Relaxed structures: LaFeSn3

In LaFeSn3, one Fe atom in 5 was replaced by Co or Ni. All runs used one cell of 25 atoms, in which the atoms and the lattice relaxed.

LaFeSn3 (I4mm), relaxed in r2SCAN:
{"group": "I4mm", "cell": {"a": 4.689, "c": 10.898}, "sites": [["Fe", "2a", 0, 0, 0.3212], ["La", "2a", 0, 0, 0.0006], ["Sn", "2a", 0, 0, 0.5431], ["Sn", "4b", 0, 0.5, 0.2411]]}

LaFeSn3 (I4mm), relaxed in HSE06:
{"group": "I4mm", "cell": {"a": 4.661, "c": 10.852}, "sites": [["Fe", "2a", 0, 0, 0.3202], ["La", "2a", 0, 0, 0.0013], ["Sn", "2a", 0, 0, 0.5412], ["Sn", "4b", 0, 0.5, 0.2423]]}

Co substituting for Fe in LaFeSn3 (I4mm), 1 in 5, relaxed in r2SCAN:
{"group": "I4", "cell": {"a": 10.485, "c": 10.873}, "sites": [["Co", "2a", 0, 0, 0.9199], ["Fe", "8c", 0.1008, 0.3, 0.4214], ["La", "2a", 0, 0, 0.5982], ["La", "8c", 0.0998, 0.3, 0.1011], ["Sn", "2a", 0, 0, 0.1436], ["Sn", "4b", 0, 0.5, 0.342], ["Sn", "8c", 0.0994, 0.8003, 0.3413], ["Sn", "8c", 0.0998, 0.2999, 0.6439], ["Sn", "8c", 0.1, 0.8001, 0.8399]]}

Co substituting for Fe in LaFeSn3 (I4mm), 1 in 5, relaxed in PBEsol:
{"group": "I4", "cell": {"a": 10.402, "c": 10.728}, "sites": [["Co", "2a", 0, 0, 0.9203], ["Fe", "8c", 0.1007, 0.3001, 0.4218], ["La", "2a", 0, 0, 0.5963], ["La", "8c", 0.0999, 0.3001, 0.0989], ["Sn", "2a", 0, 0, 0.1452], ["Sn", "4b", 0, 0.5, 0.342], ["Sn", "8c", 0.0994, 0.8002, 0.3413], ["Sn", "8c", 0.0999, 0.2999, 0.6456], ["Sn", "8c", 0.1001, 0.8001, 0.84]]}

Co substituting for Fe in LaFeSn3 (I4mm), 1 in 5, relaxed in HSE06:
{"group": "I4", "cell": {"a": 10.434, "c": 10.803}, "sites": [["Co", "2a", 0, 0, 0.9182], ["Fe", "8c", 0.1007, 0.2999, 0.4203], ["La", "2a", 0, 0, 0.5988], ["La", "8c", 0.1, 0.3001, 0.1016], ["Sn", "2a", 0, 0, 0.1427], ["Sn", "4b", 0, 0.5, 0.3432], ["Sn", "8c", 0.0993, 0.8005, 0.3423], ["Sn", "8c", 0.0995, 0.3, 0.6423], ["Sn", "8c", 0.1002, 0.8, 0.8409]]}

Ni substituting for Fe in LaFeSn3 (I4mm), 1 in 5, relaxed in r2SCAN:
{"group": "I4", "cell": {"a": 10.501, "c": 10.857}, "sites": [["Fe", "8c", 0.1015, 0.2998, 0.4218], ["La", "2a", 0, 0, 0.5973], ["La", "8c", 0.0998, 0.2993, 0.1013], ["Ni", "2a", 0, 0, 0.9186], ["Sn", "2a", 0, 0, 0.1465], ["Sn", "4b", 0, 0.5, 0.3431], ["Sn", "8c", 0.0989, 0.8002, 0.3419], ["Sn", "8c", 0.0993, 0.301, 0.6445], ["Sn", "8c", 0.1009, 0.7991, 0.8373]]}

Ni substituting for Fe in LaFeSn3 (I4mm), 1 in 5, relaxed in PBEsol:
{"group": "I4", "cell": {"a": 10.416, "c": 10.721}, "sites": [["Fe", "8c", 0.1015, 0.2998, 0.4221], ["La", "2a", 0, 0, 0.5956], ["La", "8c", 0.1, 0.2994, 0.0993], ["Ni", "2a", 0, 0, 0.9192], ["Sn", "2a", 0, 0, 0.1475], ["Sn", "4b", 0, 0.5, 0.3433], ["Sn", "8c", 0.0989, 0.8, 0.3418], ["Sn", "8c", 0.0993, 0.3012, 0.6461], ["Sn", "8c", 0.1009, 0.7992, 0.8375]]}

Ni substituting for Fe in LaFeSn3 (I4mm), 1 in 5, relaxed in HSE06:
{"group": "I4", "cell": {"a": 10.453, "c": 10.793}, "sites": [["Fe", "8c", 0.1018, 0.2998, 0.4206], ["La", "2a", 0, 0, 0.5982], ["La", "8c", 0.1002, 0.2992, 0.1018], ["Ni", "2a", 0, 0, 0.9171], ["Sn", "2a", 0, 0, 0.1468], ["Sn", "4b", 0, 0.5, 0.3444], ["Sn", "8c", 0.0987, 0.8002, 0.3432], ["Sn", "8c", 0.099, 0.3016, 0.6428], ["Sn", "8c", 0.1011, 0.7988, 0.8378]]}
